Relaxed structures: Sr2Zn4In3Ge

In Sr2Zn4In3Ge, one Zn atom in 12 (site 2 of 3) was replaced by Ga, Au or Hg. All runs used one cell of 30 atoms, in which the atoms and the lattice relaxed.

Sr2Zn4In3Ge (C222), relaxed in HSE06:
{"group": "C222", "cell": {"a": 6.358, "b": 6.448, "c": 11.548}, "sites": [["Ge", "2d", 0, 0, 0.5], ["In", "2c", 0, 0.5, 0.5], ["In", "4k", 0.25, 0.25, 0.8657], ["Sr", "4k", 0.25, 0.25, 0.2539], ["Zn", "2a", 0, 0, 0], ["Zn", "2b", 0, 0.5, 0], ["Zn", "4k", 0.25, 0.25, 0.6341]]}

Ga substituting for Zn (site 2 of 3) in Sr2Zn4In3Ge (C222), 1 in 12, relaxed in r2SCAN:
{"group": "C222", "cell": {"a": 6.348, "b": 19.199, "c": 11.405}, "sites": [["Ga", "2a", 0, 0, 0], ["Ge", "2c", 0, 0.5, 0.5], ["Ge", "4h", 0, 0.1662, 0.5], ["In", "2d", 0, 0, 0.5], ["In", "4h", 0, 0.3346, 0.5], ["In", "4k", 0.25, 0.25, 0.8626], ["In", "8l", 0.2474, 0.415, 0.1334], ["Sr", "4k", 0.25, 0.25, 0.2565], ["Sr", "8l", 0.2489, 0.0829, 0.7471], ["Zn", "2b", 0, 0.5, 0], ["Zn", "4g", 0, 0.1698, 0], ["Zn", "4g", 0, 0.3309, 0], ["Zn", "4k", 0.25, 0.25, 0.631], ["Zn", "8l", 0.2492, 0.083, 0.3662]]}

Ga substituting for Zn (site 2 of 3) in Sr2Zn4In3Ge (C222), 1 in 12, relaxed in PBEsol:
{"group": "C222", "cell": {"a": 6.295, "b": 19.038, "c": 11.299}, "sites": [["Ga", "2a", 0, 0, 0], ["Ge", "2c", 0, 0.5, 0.5], ["Ge", "4h", 0, 0.1662, 0.5], ["In", "2d", 0, 0, 0.5], ["In", "4h", 0, 0.3345, 0.5], ["In", "4k", 0.25, 0.25, 0.8619], ["In", "8l", 0.2469, 0.4148, 0.134], ["Sr", "4k", 0.25, 0.25, 0.2567], ["Sr", "8l", 0.2488, 0.0828, 0.7471], ["Zn", "2b", 0, 0.5, 0], ["Zn", "4g", 0, 0.1696, 0], ["Zn", "4g", 0, 0.3307, 0], ["Zn", "4k", 0.25, 0.25, 0.6307], ["Zn", "8l", 0.2493, 0.083, 0.3663]]}

Ga substituting for Zn (site 2 of 3) in Sr2Zn4In3Ge (C222), 1 in 12, relaxed in HSE06:
{"group": "C222", "cell": {"a": 6.371, "b": 19.304, "c": 11.558}, "sites": [["Ga", "2a", 0, 0, 0], ["Ge", "2c", 0, 0.5, 0.5], ["Ge", "4h", 0, 0.1661, 0.5], ["In", "2d", 0, 0, 0.5], ["In", "4h", 0, 0.3346, 0.5], ["In", "4k", 0.25, 0.25, 0.8623], ["In", "8l", 0.2482, 0.4156, 0.1344], ["Sr", "4k", 0.25, 0.25, 0.2567], ["Sr", "8l", 0.2493, 0.0831, 0.7468], ["Zn", "2b", 0, 0.5, 0], ["Zn", "4g", 0, 0.1693, 0], ["Zn", "4g", 0, 0.3317, 0], ["Zn", "4k", 0.25, 0.25, 0.632], ["Zn", "8l", 0.2493, 0.083, 0.3656]]}

Au substituting for Zn (site 2 of 3) in Sr2Zn4In3Ge (C222), 1 in 12, relaxed in r2SCAN:
{"group": "C222", "cell": {"a": 6.346, "b": 19.379, "c": 11.334}, "sites": [["Au", "2a", 0, 0, 0], ["Ge", "2c", 0, 0.5, 0.5], ["Ge", "4h", 0, 0.1658, 0.5], ["In", "2d", 0, 0, 0.5], ["In", "4h", 0, 0.3355, 0.5], ["In", "4k", 0.25, 0.25, 0.861], ["In", "8l", 0.2465, 0.4139, 0.1302], ["Sr", "4k", 0.25, 0.25, 0.2561], ["Sr", "8l", 0.2475, 0.0827, 0.7495], ["Zn", "2b", 0, 0.5, 0], ["Zn", "4g", 0, 0.1711, 0], ["Zn", "4g", 0, 0.3283, 0], ["Zn", "4k", 0.25, 0.25, 0.6287], ["Zn", "8l", 0.2494, 0.0827, 0.3657]]}

Au substituting for Zn (site 2 of 3) in Sr2Zn4In3Ge (C222), 1 in 12, relaxed in PBEsol:
{"group": "C222", "cell": {"a": 6.288, "b": 19.2, "c": 11.249}, "sites": [["Au", "2a", 0, 0, 0], ["Ge", "2c", 0, 0.5, 0.5], ["Ge", "4h", 0, 0.166, 0.5], ["In", "2d", 0, 0, 0.5], ["In", "4h", 0, 0.335, 0.5], ["In", "4k", 0.25, 0.25, 0.8615], ["In", "8l", 0.2461, 0.4142, 0.1317], ["Sr", "4k", 0.25, 0.25, 0.2554], ["Sr", "8l", 0.2473, 0.0828, 0.7493], ["Zn", "2b", 0, 0.5, 0], ["Zn", "4g", 0, 0.17, 0], ["Zn", "4g", 0, 0.3291, 0], ["Zn", "4k", 0.25, 0.25, 0.6295], ["Zn", "8l", 0.2498, 0.0828, 0.366]]}

Au substituting for Zn (site 2 of 3) in Sr2Zn4In3Ge (C222), 1 in 12, relaxed in HSE06:
{"group": "C222", "cell": {"a": 6.363, "b": 19.468, "c": 11.504}, "sites": [["Au", "2a", 0, 0, 0], ["Ge", "2c", 0, 0.5, 0.5], ["Ge", "4h", 0, 0.1658, 0.5], ["In", "2d", 0, 0, 0.5], ["In", "4h", 0, 0.3352, 0.5], ["In", "4k", 0.25, 0.25, 0.8614], ["In", "8l", 0.2482, 0.4149, 0.1315], ["Sr", "4k", 0.25, 0.25, 0.2559], ["Sr", "8l", 0.2482, 0.083, 0.7485], ["Zn", "2b", 0, 0.5, 0], ["Zn", "4g", 0, 0.1701, 0], ["Zn", "4g", 0, 0.3296, 0], ["Zn", "4k", 0.25, 0.25, 0.6304], ["Zn", "8l", 0.2495, 0.0827, 0.3652]]}

Hg substituting for Zn (site 2 of 3) in Sr2Zn4In3Ge (C222), 1 in 12, relaxed in r2SCAN:
{"group": "C222", "cell": {"a": 6.367, "b": 19.355, "c": 11.4}, "sites": [["Ge", "2c", 0, 0.5, 0.5], ["Ge", "4h", 0, 0.1664, 0.5], ["Hg", "2a", 0, 0, 0], ["In", "2d", 0, 0, 0.5], ["In", "4h", 0, 0.3341, 0.5], ["In", "4k", 0.25, 0.25, 0.8618], ["In", "8l", 0.2385, 0.4118, 0.1347], ["Sr", "4k", 0.25, 0.25, 0.2571], ["Sr", "8l", 0.2455, 0.0827, 0.746], ["Zn", "2b", 0, 0.5, 0], ["Zn", "4g", 0, 0.1704, 0], ["Zn", "4g", 0, 0.3283, 0], ["Zn", "4k", 0.25, 0.25, 0.63], ["Zn", "8l", 0.2496, 0.4171, 0.3677]]}

Hg substituting for Zn (site 2 of 3) in Sr2Zn4In3Ge (C222), 1 in 12, relaxed in PBEsol:
{"group": "C222", "cell": {"a": 6.31, "b": 19.185, "c": 11.299}, "sites": [["Ge", "2c", 0, 0.5, 0.5], ["Ge", "4h", 0, 0.1663, 0.5], ["Hg", "2a", 0, 0, 0], ["In", "2d", 0, 0, 0.5], ["In", "4h", 0, 0.3343, 0.5], ["In", "4k", 0.25, 0.25, 0.8608], ["In", "8l", 0.2381, 0.4117, 0.1351], ["Sr", "4k", 0.25, 0.25, 0.2573], ["Sr", "8l", 0.2453, 0.0827, 0.7462], ["Zn", "2b", 0, 0.5, 0], ["Zn", "4g", 0, 0.1703, 0], ["Zn", "4g", 0, 0.328, 0], ["Zn", "4k", 0.25, 0.25, 0.6295], ["Zn", "8l", 0.2497, 0.4172, 0.3676]]}

Hg substituting for Zn (site 2 of 3) in Sr2Zn4In3Ge (C222), 1 in 12, relaxed in r2SCAN+SOC:
{"group": "C222", "cell": {"a": 6.367, "b": 19.337, "c": 11.388}, "sites": [["Ge", "2c", 0, 0.5, 0.5], ["Ge", "4h", 0, 0.1664, 0.5], ["Hg", "2a", 0, 0, 0], ["In", "2d", 0, 0, 0.5], ["In", "4h", 0, 0.3342, 0.5], ["In", "4k", 0.25, 0.25, 0.8617], ["In", "8l", 0.2391, 0.4121, 0.1345], ["Sr", "4k", 0.25, 0.25, 0.2571], ["Sr", "8l", 0.2456, 0.0827, 0.7466], ["Zn", "2b", 0, 0.5, 0], ["Zn", "4g", 0, 0.1705, 0], ["Zn", "4g", 0, 0.3284, 0], ["Zn", "4k", 0.25, 0.25, 0.6299], ["Zn", "8l", 0.2496, 0.4171, 0.3676]]}

Hg substituting for Zn (site 2 of 3) in Sr2Zn4In3Ge (C222), 1 in 12, relaxed in HSE06:
{"group": "C222", "cell": {"a": 6.391, "b": 19.454, "c": 11.559}, "sites": [["Ge", "2c", 0, 0.5, 0.5], ["Ge", "4h", 0, 0.1666, 0.5], ["Hg", "2a", 0, 0, 0], ["In", "2d", 0, 0, 0.5], ["In", "4h", 0, 0.3338, 0.5], ["In", "4k", 0.25, 0.25, 0.862], ["In", "8l", 0.2398, 0.4125, 0.1358], ["Sr", "4k", 0.25, 0.25, 0.2569], ["Sr", "8l", 0.2461, 0.0828, 0.7455], ["Zn", "2b", 0, 0.5, 0], ["Zn", "4g", 0, 0.1697, 0], ["Zn", "4g", 0, 0.3295, 0], ["Zn", "4k", 0.25, 0.25, 0.6315], ["Zn", "8l", 0.2495, 0.417, 0.3672]]}
